Relaxed structures: Cu2GeSe3

Biaxial strain was applied to Cu2GeSe3 in the (010) plane. Positive strain is tensile. The atoms and the rest of the lattice relaxed, so that the only stress is the imposed one.

Cu2GeSe3 (Imm2), relaxed in HSE12s:
{"group": "Imm2", "cell": {"a": 3.942, "b": 11.801, "c": 5.66}, "sites": [["Cu", "4d", 0, 0.3338, 0.0001], ["Ge", "2a", 0, 0, 0.9658], ["Se", "2b", 0, 0.5, 0.7333], ["Se", "4d", 0, 0.1668, 0.7465]]}

Cu2GeSe3 (Imm2), -1% biaxial strain in the (010) plane, relaxed in r2SCAN:
{"group": "Imm2", "cell": {"a": 3.947, "b": 11.813, "c": 5.482}, "sites": [["Cu", "4d", 0, 0.3328, 0.0018], ["Ge", "2a", 0, 0, 0.0298], ["Se", "2b", 0, 0.5, 0.2522], ["Se", "4d", 0, 0.1697, 0.261]]}

Cu2GeSe3 (Imm2), -1% biaxial strain in the (010) plane, relaxed in PBEsol:
{"group": "Imm2", "cell": {"a": 3.934, "b": 11.752, "c": 5.426}, "sites": [["Cu", "4d", 0, 0.3329, 0.0015], ["Ge", "2a", 0, 0, 0.0288], ["Se", "2b", 0, 0.5, 0.248], ["Se", "4d", 0, 0.1716, 0.2639]]}

Cu2GeSe3 (Imm2), -1% biaxial strain in the (010) plane, relaxed in HSE06:
{"group": "Imm2", "cell": {"a": 3.916, "b": 11.87, "c": 5.571}, "sites": [["Cu", "4d", 0, 0.3335, 0.0023], ["Ge", "2a", 0, 0, 0.0336], ["Se", "2b", 0, 0.5, 0.2598], ["Se", "4d", 0, 0.1676, 0.2548]]}

Cu2GeSe3 (Imm2), -1% biaxial strain in the (010) plane, relaxed in HSE12s:
{"group": "Imm2", "cell": {"a": 3.901, "b": 11.885, "c": 5.607}, "sites": [["Cu", "4d", 0, 0.3335, 0.0029], ["Ge", "2a", 0, 0, 0.034], ["Se", "2b", 0, 0.5, 0.2632], ["Se", "4d", 0, 0.1663, 0.2523]]}

Cu2GeSe3 (Imm2), -0.5% biaxial strain in the (010) plane, relaxed in r2SCAN:
{"group": "Imm2", "cell": {"a": 3.967, "b": 11.768, "c": 5.51}, "sites": [["Cu", "4d", 0, 0.3328, 0.0007], ["Ge", "2a", 0, 0, 0.0292], ["Se", "2b", 0, 0.5, 0.2535], ["Se", "4d", 0, 0.1698, 0.2618]]}

Cu2GeSe3 (Imm2), -0.5% biaxial strain in the (010) plane, relaxed in PBEsol:
{"group": "Imm2", "cell": {"a": 3.954, "b": 11.704, "c": 5.453}, "sites": [["Cu", "4d", 0, 0.3328, 0.0004], ["Ge", "2a", 0, 0, 0.0282], ["Se", "2b", 0, 0.5, 0.2492], ["Se", "4d", 0, 0.1717, 0.2648]]}

Cu2GeSe3 (Imm2), -0.5% biaxial strain in the (010) plane, relaxed in HSE06:
{"group": "Imm2", "cell": {"a": 3.935, "b": 11.827, "c": 5.599}, "sites": [["Cu", "4d", 0, 0.3336, 0.0009], ["Ge", "2a", 0, 0, 0.0335], ["Se", "2b", 0, 0.5, 0.2613], ["Se", "4d", 0, 0.1678, 0.2555]]}

Cu2GeSe3 (Imm2), -0.5% biaxial strain in the (010) plane, relaxed in HSE12s:
{"group": "Imm2", "cell": {"a": 3.921, "b": 11.842, "c": 5.635}, "sites": [["Cu", "4d", 0, 0.3337, 0.9986], ["Ge", "2a", 0, 0, 0.966], ["Se", "2b", 0, 0.5, 0.7351], ["Se", "4d", 0, 0.1666, 0.7471]]}

Cu2GeSe3 (Imm2), +0.5% biaxial strain in the (010) plane, relaxed in r2SCAN:
{"group": "Imm2", "cell": {"a": 4.007, "b": 11.682, "c": 5.565}, "sites": [["Cu", "4d", 0, 0.3328, 0.9984], ["Ge", "2a", 0, 0, 0.0284], ["Se", "2b", 0, 0.5, 0.2561], ["Se", "4d", 0, 0.17, 0.2632]]}

Cu2GeSe3 (Imm2), +0.5% biaxial strain in the (010) plane, relaxed in PBEsol:
{"group": "Imm2", "cell": {"a": 3.993, "b": 11.612, "c": 5.508}, "sites": [["Cu", "4d", 0, 0.3328, 0.9981], ["Ge", "2a", 0, 0, 0.0271], ["Se", "2b", 0, 0.5, 0.2516], ["Se", "4d", 0, 0.1719, 0.2663]]}

Cu2GeSe3 (Imm2), +0.5% biaxial strain in the (010) plane, relaxed in HSE06:
{"group": "Imm2", "cell": {"a": 3.975, "b": 11.744, "c": 5.655}, "sites": [["Cu", "4d", 0, 0.3339, 0.9982], ["Ge", "2a", 0, 0, 0.0335], ["Se", "2b", 0, 0.5, 0.2645], ["Se", "4d", 0, 0.1682, 0.2567]]}

Cu2GeSe3 (Imm2), +0.5% biaxial strain in the (010) plane, relaxed in HSE12s:
{"group": "Imm2", "cell": {"a": 3.96, "b": 11.759, "c": 5.692}, "sites": [["Cu", "4d", 0, 0.3339, 0.0014], ["Ge", "2a", 0, 0, 0.9658], ["Se", "2b", 0, 0.5, 0.7318], ["Se", "4d", 0, 0.167, 0.746]]}

Cu2GeSe3 (Imm2), +1% biaxial strain in the (010) plane, relaxed in r2SCAN:
{"group": "Imm2", "cell": {"a": 4.027, "b": 11.641, "c": 5.593}, "sites": [["Cu", "4d", 0, 0.3329, 0.9973], ["Ge", "2a", 0, 0, 0.028], ["Se", "2b", 0, 0.5, 0.2574], ["Se", "4d", 0, 0.1701, 0.2638]]}

Cu2GeSe3 (Imm2), +1% biaxial strain in the (010) plane, relaxed in PBEsol:
{"group": "Imm2", "cell": {"a": 4.013, "b": 11.567, "c": 5.535}, "sites": [["Cu", "4d", 0, 0.3328, 0.0029], ["Ge", "2a", 0, 0, 0.9734], ["Se", "2b", 0, 0.5, 0.7472], ["Se", "4d", 0, 0.172, 0.733]]}

Cu2GeSe3 (Imm2), +1% biaxial strain in the (010) plane, relaxed in HSE06:
{"group": "Imm2", "cell": {"a": 3.995, "b": 11.704, "c": 5.683}, "sites": [["Cu", "4d", 0, 0.334, 0.9969], ["Ge", "2a", 0, 0, 0.0335], ["Se", "2b", 0, 0.5, 0.266], ["Se", "4d", 0, 0.1684, 0.2572]]}

Cu2GeSe3 (Imm2), +1% biaxial strain in the (010) plane, relaxed in HSE12s:
{"group": "Imm2", "cell": {"a": 3.98, "b": 11.72, "c": 5.72}, "sites": [["Cu", "4d", 0, 0.3341, 0.0028], ["Ge", "2a", 0, 0, 0.9657], ["Se", "2b", 0, 0.5, 0.7301], ["Se", "4d", 0, 0.1672, 0.7455]]}

Cu2GeSe3 (Imm2), +1% biaxial strain in the (010) plane, other dimensions held, relaxed in r2SCAN:
{"group": "Imm2", "cell": {"a": 4.027, "b": 11.725, "c": 5.593}, "sites": [["Cu", "4d", 0, 0.3327, 0.9983], ["Ge", "2a", 0, 0, 0.0283], ["Se", "2b", 0, 0.5, 0.2566], ["Se", "4d", 0, 0.1698, 0.2631]]}

Cu2GeSe3 (Imm2), +1% biaxial strain in the (010) plane, other dimensions held, relaxed in PBEsol:
{"group": "Imm2", "cell": {"a": 4.013, "b": 11.657, "c": 5.535}, "sites": [["Cu", "4d", 0, 0.3327, 0.0018], ["Ge", "2a", 0, 0, 0.9731], ["Se", "2b", 0, 0.5, 0.7482], ["Se", "4d", 0, 0.1717, 0.7337]]}

Cu2GeSe3 (Imm2), +1% biaxial strain in the (010) plane, other dimensions held, relaxed in HSE06:
{"group": "Imm2", "cell": {"a": 3.995, "b": 11.787, "c": 5.683}, "sites": [["Cu", "4d", 0, 0.3337, 0.9977], ["Ge", "2a", 0, 0, 0.0337], ["Se", "2b", 0, 0.5, 0.2654], ["Se", "4d", 0, 0.1679, 0.2565]]}

Cu2GeSe3 (Imm2), +1% biaxial strain in the (010) plane, other dimensions held, relaxed in HSE12s:
{"group": "Imm2", "cell": {"a": 3.98, "b": 11.803, "c": 5.72}, "sites": [["Cu", "4d", 0, 0.3338, 0.002], ["Ge", "2a", 0, 0, 0.9654], ["Se", "2b", 0, 0.5, 0.7306], ["Se", "4d", 0, 0.1668, 0.7462]]}
